Crystal record: Sn4F4I3Br (Cm)

Sn4F4I3Br was modelled from GeClBr (P21) by replacing Cl by F, then replacing 75% of the Br by I in an ordered pattern, then replacing Ge by Sn.

How was it computed?
r2SCAN+rVV10: meta-GGA DFT, gave the structure
HSE06: hybrid DFT, at the r2SCAN+rVV10 geometry

Computing times, on virtual CPUs of a shared Intel Xeon server
Method | k-points | One run
r2SCAN+rVV10 | 4×4×4 | 2.9 min on 2 CPUs
r2SCAN+rVV10+SOC | 4×4×4 | 2.3 min on 6 CPUs
HSE06 | 2×2×2 | 1.7 min on 1 CPU
One run is the wall time to compute the 12-atom cell from scratch, at fixed geometry with those k-points, plus any analysis of its bands, orbitals and charges, which differs between methods.

Spin-orbit coupling is left out of the properties listed below, though the crystal holds I. The formation energy's elemental references include the Br2 molecule and the I2 molecule.

Where are the atoms?
{"space_group": "Cm (No. 8)", "abc_angstrom": [8.755, 8.373, 9.504], "angles": [90, 117.35, 90], "sites": [["F", "4b", 0.475, 0.2506, 0.4952], ["F", "2a", 0.2268, 0, 0.5001], ["F", "2a", 0.7259, 0, 0.4988], ["Sn", "4b", 0.0775, 0.2464, 0.3295], ["Sn", "2a", 0.4969, 0, 0.6637], ["Sn", "2a", 0.9943, 0, 0.662], ["I", "4b", 0.3934, 0.2492, 0.8417], ["I", "2a", 0.2991, 0, 0.1583], ["Br", "2a", 0.8247, 0, 0.1843]]}

What does the calculation predict?
Property | Method and value
Band gap (eV) | r2SCAN+rVV10 gives 2.10, HSE06 gives 2.60
Formation energy (eV/atom) | r2SCAN+rVV10 gives −1.630
Volume per atom (Å³) | r2SCAN+rVV10 gives 25.78
Harmonic-mean electron mass (m_e) | r2SCAN+rVV10 gives 0.429

In r2SCAN+rVV10 the valence edge is mainly I p; the conduction edge is mainly Sn p.

What is known of its stability?
At 0 K, r2SCAN+rVV10 finds it unstable, with imaginary vibration at the zone centre (down to 49i cm⁻¹).